Relaxed structures: Ir2CoPt

In Ir2CoPt, one Co atom in 8 was replaced by Al, Rh or Pd. All runs used one cell of 32 atoms, in which the atoms and the lattice relaxed.

Al substituting for Co in Ir2CoPt (P4mm), 1 in 8, spin-polarized, relaxed in PBEsol:
{"group": "I4mm", "cell": {"a": 7.62, "c": 14.905}, "sites": [["Al", "2a", 0, 0, 0.9958], ["Co", "2a", 0, 0, 0.5004], ["Co", "4b", 0, 0.5, 0.0004], ["Co", "8c", 0.2442, 0.2442, 0.4998], ["Ir", "2a", 0, 0, 0.2423], ["Ir", "2a", 0, 0, 0.7424], ["Ir", "4b", 0, 0.5, 0.2418], ["Ir", "8c", 0.2499, 0.2499, 0.7429], ["Ir", "8d", 0, 0.25, 0.6169], ["Ir", "8d", 0, 0.2507, 0.1173], ["Pt", "8d", 0, 0.2506, 0.3772], ["Pt", "8d", 0, 0.2509, 0.8788]]}

Rh substituting for Co in Ir2CoPt (P4mm), 1 in 8, spin-polarized, relaxed in PBEsol:
{"group": "I4mm", "cell": {"a": 7.614, "c": 14.957}, "sites": [["Co", "2a", 0, 0, 0.5004], ["Co", "4b", 0, 0.5, 0.4997], ["Co", "8c", 0.2493, 0.2493, 0.5001], ["Ir", "2a", 0, 0, 0.2428], ["Ir", "2a", 0, 0, 0.7421], ["Ir", "4b", 0, 0.5, 0.243], ["Ir", "8c", 0.2499, 0.2499, 0.2425], ["Ir", "8d", 0, 0.2499, 0.6167], ["Ir", "8d", 0, 0.2525, 0.1181], ["Pt", "8d", 0, 0.2489, 0.3785], ["Pt", "8d", 0, 0.2528, 0.8758], ["Rh", "2a", 0, 0, 0.9991]]}

Pd substituting for Co in Ir2CoPt (P4mm), 1 in 8, spin-polarized, relaxed in PBEsol:
{"group": "I4mm", "cell": {"a": 7.623, "c": 14.953}, "sites": [["Co", "2a", 0, 0, 0.5008], ["Co", "4b", 0, 0.5, 0.4998], ["Co", "8c", 0.2467, 0.2467, 0.5001], ["Ir", "2a", 0, 0, 0.2421], ["Ir", "2a", 0, 0, 0.7427], ["Ir", "4b", 0, 0.5, 0.2428], ["Ir", "8c", 0.2499, 0.2499, 0.2426], ["Ir", "8d", 0, 0.2497, 0.617], ["Ir", "8d", 0, 0.2541, 0.1187], ["Pd", "2a", 0, 0, 0.9985], ["Pt", "8d", 0, 0.2487, 0.3782], ["Pt", "8d", 0, 0.2538, 0.8754]]}
